Relaxed structures: SnWO5

A uniaxial stress strained SnWO5 along [001]. Positive strain is tensile. Indices refer to the conventional cell of the ordered crystal (Pm). The atoms and the rest of the lattice relaxed, so that the only stress is the imposed one.

SnWO5 (Pm), unstable to distortion according to a learned potential, relaxed in PBE (VASP):
{"group": "Pm", "cell": {"a": 3.826, "b": 3.802, "c": 6.835, "beta": 98.07}, "sites": [["O", "1a", 0.1975, 0, 0.8217], ["O", "1a", 0.6148, 0, 0.5151], ["O", "1a", 0.7596, 0, 0.0877], ["O", "1b", 0.2193, 0.5, 0.2727], ["O", "1b", 0.6831, 0.5, 0.7945], ["Sn", "1a", 0.3162, 0, 0.2268], ["W", "1a", 0.7096, 0, 0.7816]]}

SnWO5 (Pm), -1.2% uniaxial strain along [001], relaxed in PBE (VASP):
{"group": "Pm", "cell": {"a": 3.833, "b": 3.8, "c": 6.753, "beta": 97.23}, "sites": [["O", "1a", 0.2013, 0, 0.8202], ["O", "1a", 0.6219, 0, 0.512], ["O", "1a", 0.7547, 0, 0.0882], ["O", "1b", 0.2078, 0.5, 0.2756], ["O", "1b", 0.6888, 0.5, 0.7938], ["Sn", "1a", 0.3089, 0, 0.229], ["W", "1a", 0.7166, 0, 0.7813]]}

SnWO5 (Pm), -2.4% uniaxial strain along [001], relaxed in PBE (VASP):
{"group": "Pm", "cell": {"a": 3.843, "b": 3.799, "c": 6.672, "beta": 96.53}, "sites": [["O", "1a", 0.2048, 0, 0.819], ["O", "1a", 0.6271, 0, 0.509], ["O", "1a", 0.7502, 0, 0.0888], ["O", "1b", 0.1981, 0.5, 0.2779], ["O", "1b", 0.6943, 0.5, 0.7931], ["Sn", "1a", 0.3022, 0, 0.2311], ["W", "1a", 0.7232, 0, 0.7811]]}

SnWO5 (Pm), -3.6% uniaxial strain along [001], relaxed in PBE (VASP):
{"group": "Pm", "cell": {"a": 3.852, "b": 3.798, "c": 6.59, "beta": 95.85}, "sites": [["O", "1a", 0.2082, 0, 0.8179], ["O", "1a", 0.6315, 0, 0.5059], ["O", "1a", 0.7457, 0, 0.0894], ["O", "1b", 0.1899, 0.5, 0.2808], ["O", "1b", 0.7001, 0.5, 0.7923], ["Sn", "1a", 0.2951, 0, 0.2329], ["W", "1a", 0.7296, 0, 0.7808]]}

SnWO5 (Pm), -3.6% uniaxial strain along [001], other dimensions held, relaxed in PBE (VASP):
{"group": "Pm", "cell": {"a": 3.823, "b": 3.802, "c": 6.589, "beta": 97.73}, "sites": [["O", "1a", 0.2058, 0, 0.8241], ["O", "1a", 0.6253, 0, 0.5072], ["O", "1a", 0.7521, 0, 0.0916], ["O", "1b", 0.2058, 0.5, 0.2747], ["O", "1b", 0.6926, 0.5, 0.793], ["Sn", "1a", 0.2989, 0, 0.2271], ["W", "1a", 0.7196, 0, 0.7823]]}
